Orthorhombic ZrTiSi2 from first principles

The starting structure is that of TiSi (Pmm2), with 1/2 of the Ti replaced by Zr in one ordered arrangement.

We optimised the atoms and lattice with plane-wave PBE in Quantum ESPRESSO, keeping the symmetry. We then ran r2SCAN+rVV10 (VASP) on the result.

Computing times, on virtual CPUs of a shared server
Method | k-points | One run
PBE (Quantum ESPRESSO) | 10×10×9 | 1.9 min on 2 CPUs
r2SCAN+rVV10 (VASP) | 10×10×9 | not given
One run is the wall time to compute the 4-atom cell from scratch, at fixed geometry with those k-points, plus any analysis of its bands, orbitals and charges, which differs between methods.

A machine-learned potential finds that this structure, once disturbed, distorts and gains at least 296 meV per atom. The density of states is a broadened average over interpolated bands, and can be 20% or more from the value at the Fermi level itself. The Fermi velocity is from interpolated bands, which at times puts it 10 to 20% too low.

The crystal is orthorhombic (Pmm2). Its primitive cell in fractional coordinates:
a, b, c = 3.781, 3.873, 4.486 Å; α, β, γ = 90°, 90°, 90°
Si 0 0.5 0.549
Si 0.5 0.5 0.0722
Ti 0.5 0 0.5413
Zr 0 0 0.0406

The machine-learned potential PET-OMAD-S relaxes the crystal into a higher symmetry, or very nearly so.

Formation energy (eV/atom): PBE gives −0.514
Volume per atom (Å³): PBE gives 16.42
Density of states at E_F (states/eV per atom): PBE gives 0.53, r2SCAN+rVV10 gives 0.47
Mean Fermi velocity (10⁵ m/s): PBE gives 4.2, r2SCAN+rVV10 gives 4.6

It has no band gap in PBE, and the states at the Fermi level are mainly Ti d and Zr d.